Relaxed structures: Cd3HgSe2Te2

In Cd3HgSe2Te2, one Te atom in 8 was replaced by P, As or Sb. All runs used one cell of 32 atoms, in which the atoms and the lattice relaxed.

P substituting for Te in Cd3HgSe2Te2 (Amm2), 1 in 8, relaxed in r2SCAN:
32
Lattice="-8.888 0 0 4.444 -8.9566 -0.0168 0 0.0236 12.6103" pbc="T T T"
Hg 0 -8.928 0.085
Cd -4.444 -4.456 0.143
Hg 0 -0.033 0.074
Cd 0 -4.501 0.195
Se -2.23 -8.921 1.611
Se 2.23 -8.921 1.611
Se -6.649 -4.491 1.644
Se -2.239 -4.491 1.644
Cd -6.657 -2.219 3.06
Cd -2.231 -2.219 3.06
Cd -2.423 -6.718 3.172
Cd 2.423 -6.718 3.172
P -4.444 -6.816 4.687
Te 0 -6.722 4.69
Te -4.444 -2.229 4.789
Te 0 -2.2 4.765
Hg -4.444 -4.789 6.028
Cd -4.444 -8.769 6.272
Cd 0 -8.919 6.449
Hg 0 -4.504 6.416
Se -6.597 -4.45 7.817
Se -2.291 -4.45 7.817
Se -2.259 -8.909 7.864
Se 2.259 -8.909 7.864
Cd -2.232 -6.657 9.299
Cd 2.232 -6.657 9.299
Cd -6.666 -2.227 9.288
Cd -2.222 -2.227 9.288
Te -4.444 -6.667 11.042
Te 0 -6.652 11.018
Te 0 -2.271 11.031
Te -4.444 -2.206 11.03

P substituting for Te in Cd3HgSe2Te2 (Amm2), 1 in 8, relaxed in PBEsol:
32
Lattice="-8.8145 0 0 4.4072 -8.8708 -0.0205 0 0.0287 12.4758" pbc="T T T"
Hg 0 -8.844 0.086
Cd -4.407 -4.415 0.137
Hg 0 -0.031 0.083
Cd 0 -4.456 0.186
Se -2.21 -8.832 1.59
Se 2.21 -8.832 1.59
Se -6.595 -4.449 1.623
Se -2.219 -4.449 1.623
Cd -6.602 -2.2 3.025
Cd -2.212 -2.2 3.025
Cd -2.402 -6.652 3.146
Cd 2.402 -6.652 3.146
P -4.407 -6.737 4.637
Te 0 -6.657 4.628
Te -4.407 -2.209 4.735
Te 0 -2.176 4.711
Hg -4.407 -4.729 5.994
Cd -4.407 -8.682 6.193
Hg 0 -4.462 6.337
Cd 0 -8.832 6.369
Se -6.544 -4.404 7.728
Se -2.271 -4.404 7.728
Se -2.241 -8.822 7.771
Se 2.241 -8.822 7.771
Cd -2.213 -6.594 9.198
Cd 2.213 -6.594 9.198
Cd -6.611 -2.202 9.191
Cd -2.203 -2.202 9.191
Te -4.407 -6.599 10.919
Te 0 -6.583 10.896
Te -4.407 -2.179 10.91
Te 0 -2.241 10.911

As substituting for Te in Cd3HgSe2Te2 (Amm2), 1 in 8, relaxed in r2SCAN:
32
Lattice="-8.8764 0 0 4.4382 -8.9563 -0.0012 0 0.0016 12.7126" pbc="T T T"
Hg 0 -8.934 0.075
Cd -4.438 -4.461 0.146
Hg 0 -0.019 0.072
Cd 0 -4.483 0.175
Se -2.22 -8.932 1.622
Se 2.22 -8.932 1.622
Se -6.648 -4.474 1.645
Se -2.228 -4.474 1.645
Cd -2.365 -6.708 3.137
Cd 2.365 -6.708 3.137
Cd -6.647 -2.212 3.09
Cd -2.23 -2.212 3.09
As -4.438 -6.843 4.74
Te 0 -6.733 4.752
Te -4.438 -2.242 4.82
Te 0 -2.221 4.799
Hg -4.438 -4.759 6.174
Cd -4.438 -8.843 6.405
Cd 0 -8.947 6.509
Hg 0 -4.502 6.476
Se -6.606 -4.466 7.912
Se -2.27 -4.466 7.912
Se -2.238 -8.932 7.96
Se 2.238 -8.932 7.96
Cd -2.226 -6.675 9.398
Cd 2.226 -6.675 9.398
Cd -6.656 -2.241 9.386
Cd -2.22 -2.241 9.386
Te -4.438 -6.689 11.141
Te 0 -6.674 11.124
Te 0 -2.277 11.122
Te -4.438 -2.242 11.125

As substituting for Te in Cd3HgSe2Te2 (Amm2), 1 in 8, relaxed in PBEsol:
32
Lattice="-8.7882 0 0 4.3941 -8.8755 -0.0004 0 0.0005 12.5984" pbc="T T T"
Hg 0 -8.855 0.078
Cd -4.394 -4.423 0.141
Hg 0 -0.018 0.076
Cd 0 -4.442 0.167
Se -2.198 -8.85 1.608
Se 2.198 -8.85 1.608
Se -6.583 -4.434 1.631
Se -2.205 -4.434 1.631
Cd -2.343 -6.647 3.112
Cd 2.343 -6.647 3.112
Cd -6.581 -2.192 3.06
Cd -2.208 -2.192 3.06
As -4.394 -6.771 4.708
Te 0 -6.677 4.704
Te -4.394 -2.225 4.776
Te 0 -2.201 4.755
Hg -4.394 -4.698 6.148
Cd -4.394 -8.767 6.345
Cd 0 -8.867 6.444
Hg 0 -4.466 6.406
Se -6.543 -4.427 7.838
Se -2.246 -4.427 7.838
Se -2.216 -8.855 7.888
Se 2.216 -8.855 7.888
Cd -2.203 -6.618 9.315
Cd 2.203 -6.618 9.315
Cd -6.59 -2.222 9.304
Cd -2.199 -2.222 9.304
Te -4.394 -6.631 11.04
Te 0 -6.616 11.024
Te 0 -2.256 11.023
Te -4.394 -2.224 11.026

Sb substituting for Te in Cd3HgSe2Te2 (Amm2), 1 in 8, relaxed in r2SCAN:
32
Lattice="-8.8941 0 0 4.4471 -8.9638 0.0034 0 -0.0047 12.8475" pbc="T T T"
Hg -4.447 -0.005 0.022
Hg -4.447 -8.961 0.088
Cd 0 -4.456 0.125
Cd -4.447 -4.479 0.153
Se -2.204 -8.963 1.61
Se 2.204 -8.963 1.61
Se -6.681 -4.448 1.627
Se -2.213 -4.448 1.627
Cd -2.263 -6.71 3.055
Cd 2.263 -6.71 3.055
Cd -6.66 -2.21 3.126
Cd -2.234 -2.21 3.126
Sb -4.447 -6.846 4.794
Te 0 -6.744 4.811
Te 0 -2.238 4.844
Te -4.447 -2.238 4.858
Hg -4.447 -4.676 6.389
Hg 0 -4.501 6.542
Cd -4.447 -8.954 6.591
Cd -4.447 -0.007 6.572
Se -6.654 -4.468 8.039
Se -2.24 -4.468 8.039
Se -2.213 -8.958 8.078
Se 2.213 -8.958 8.078
Cd -2.226 -6.691 9.521
Cd 2.226 -6.691 9.521
Cd -6.67 -2.248 9.518
Cd -2.225 -2.248 9.518
Te 0 -6.687 11.25
Te -4.447 -2.285 11.24
Te 0 -2.247 11.239
Te -4.447 -6.7 11.259

Sb substituting for Te in Cd3HgSe2Te2 (Amm2), 1 in 8, relaxed in PBEsol:
32
Lattice="-8.8144 0 0 4.4072 -8.9029 0.0056 0 -0.0078 12.6875" pbc="T T T"
Hg -4.407 -0.005 0.031
Hg -4.407 -8.9 0.092
Cd -4.407 -4.449 0.148
Cd 0 -4.428 0.119
Se -2.187 -8.9 1.594
Se 2.187 -8.9 1.594
Se -6.621 -4.418 1.609
Se -2.193 -4.418 1.609
Cd -2.246 -6.661 3.026
Cd 2.246 -6.661 3.026
Cd -6.603 -2.195 3.088
Cd -2.211 -2.195 3.088
Sb -4.407 -6.798 4.75
Te 0 -6.703 4.751
Te -4.407 -2.216 4.797
Te 0 -2.232 4.788
Hg -4.407 -4.616 6.308
Cd -4.407 -8.904 6.501
Cd 0 -8.906 6.493
Hg 0 -4.482 6.456
Se -6.592 -4.442 7.934
Se -2.222 -4.442 7.934
Se -2.195 -8.902 7.981
Se 2.195 -8.902 7.981
Cd -2.207 -6.65 9.4
Cd 2.207 -6.65 9.4
Cd -6.609 -2.238 9.399
Cd -2.205 -2.238 9.399
Te -4.407 -6.659 11.121
Te 0 -6.648 11.11
Te -4.407 -2.272 11.103
Te 0 -2.235 11.1
